Relaxed structures: In2GaSbAs2

One point defect at a time was put into In2GaSbAs2: Ga vacancy (next to 1 As and 3 Sb); In-on-As antisite (site 3 of 4); Ga-on-In antisite (site 1 of 4). The perfect cell has 48 atoms. Its lattice was held, and the atoms relaxed.

A neutral Ga vacancy (next to 1 As and 3 Sb) in In2GaSbAs2 (P3m1), 48-atom cell, spin-polarized, relaxed in PBE:
{"group": "P3m1", "cell": {"a": 8.765, "c": 21.516}, "sites": [["As", "1a", 0, 0, 0.9988], ["As", "1b", "1/3", "2/3", 0.3323], ["As", "1b", "1/3", "2/3", 0.8157], ["As", "1c", "2/3", "1/3", 0.1634], ["As", "3d", 0.0024, 0.5012, 0.9972], ["As", "3d", 0.1667, 0.3333, 0.1653], ["As", "3d", 0.3332, 0.1666, 0.3326], ["As", "3d", 0.3354, 0.1677, 0.8333], ["Ga", "1a", 0, 0, 0.3669], ["Ga", "3d", 0.0003, 0.5001, 0.3656], ["Ga", "3d", 0.3249, 0.1625, 0.7173], ["In", "1a", 0, 0, 0.8734], ["In", "1b", "1/3", "2/3", 0.2065], ["In", "1c", "2/3", "1/3", 0.0372], ["In", "1c", "2/3", "1/3", 0.5466], ["In", "3d", 0.0136, 0.5068, 0.8713], ["In", "3d", 0.1668, 0.3335, 0.04], ["In", "3d", 0.167, 0.3341, 0.5515], ["In", "3d", 0.3343, 0.1672, 0.2067], ["Sb", "1a", 0, 0, 0.4938], ["Sb", "1c", "2/3", "1/3", 0.6789], ["Sb", "3d", 0.0032, 0.5016, 0.4917], ["Sb", "3d", 0.183, 0.366, 0.6835]]}

A neutral In-on-As antisite (site 3 of 4) in In2GaSbAs2 (P3m1), 48-atom cell, spin-polarized, relaxed in PBE:
{"group": "P3m1", "cell": {"a": 8.765, "c": 21.516}, "sites": [["As", "1a", 0, 0, 0.8342], ["As", "1b", "1/3", "2/3", 0.1656], ["As", "1c", "2/3", "1/3", 0.9997], ["As", "3d", 0.0016, 0.5008, 0.3327], ["As", "3d", 0.1667, 0.3333, 0], ["As", "3d", 0.3372, 0.1686, 0.1653], ["As", "3d", 0.5004, 0.0007, 0.8344], ["Ga", "1a", 0, 0, 0.7186], ["Ga", "1c", "2/3", "1/3", 0.3658], ["Ga", "3d", 0.173, 0.346, 0.363], ["Ga", "3d", 0.5011, 0.0023, 0.719], ["In", "1a", 0, 0, 0.2009], ["In", "1a", 0, 0, 0.3371], ["In", "1b", "1/3", "2/3", 0.0414], ["In", "1b", "1/3", "2/3", 0.5492], ["In", "1c", "2/3", "1/3", 0.8759], ["In", "3d", 0.0015, 0.5008, 0.208], ["In", "3d", 0.1666, 0.3333, 0.8756], ["In", "3d", 0.3302, 0.1651, 0.5434], ["In", "3d", 0.3337, 0.1669, 0.0407], ["Sb", "1b", "1/3", "2/3", 0.68], ["Sb", "1c", "2/3", "1/3", 0.4912], ["Sb", "3d", 0.1697, 0.3394, 0.4887], ["Sb", "3d", 0.3327, 0.1663, 0.6761]]}

A neutral Ga-on-In antisite (site 1 of 4) in In2GaSbAs2 (P3m1), 48-atom cell, relaxed in PBE:
{"group": "P3m1", "cell": {"a": 8.765, "c": 21.516}, "sites": [["As", "1a", 0, 0, 0.1587], ["As", "1b", "1/3", "2/3", 0], ["As", "1c", "2/3", "1/3", 0.3319], ["As", "1c", "2/3", "1/3", 0.8374], ["As", "3d", 0.166, 0.3319, 0.3307], ["As", "3d", 0.1665, 0.333, 0.8346], ["As", "3d", 0.3194, 0.1597, 0.0027], ["As", "3d", 0.5001, 0.0002, 0.1654], ["Ga", "1a", 0, 0, 0.0412], ["Ga", "1b", "1/3", "2/3", 0.3624], ["Ga", "1c", "2/3", "1/3", 0.7212], ["Ga", "3d", 0.1666, 0.3333, 0.7192], ["Ga", "3d", 0.3331, 0.1665, 0.3635], ["In", "1a", 0, 0, 0.5445], ["In", "1b", "1/3", "2/3", 0.8759], ["In", "1c", "2/3", "1/3", 0.2067], ["In", "3d", 0, 0.5, 0.5445], ["In", "3d", 0.1652, 0.3305, 0.205], ["In", "3d", 0.3308, 0.1654, 0.878], ["In", "3d", 0.5001, 0.0003, 0.0411], ["Sb", "1a", 0, 0, 0.6768], ["Sb", "1b", "1/3", "2/3", 0.489], ["Sb", "3d", 0.3332, 0.1666, 0.4895], ["Sb", "3d", 0.5004, 0.0007, 0.6772]]}
